Relaxed structures: CaSi

In CaSi, every Ca atom was replaced by Mg or Sc. Each began in the structure of CaSi, and the atoms and the lattice relaxed within its symmetry.

MgSi (Cmcm), relaxed in r2SCAN (VASP):
{"group": "Cmcm", "cell": {"a": 4.101, "b": 9.897, "c": 3.646}, "sites": [["Mg", "4c", 0, 0.1458, 0.75], ["Si", "4c", 0, 0.4223, 0.75]]}
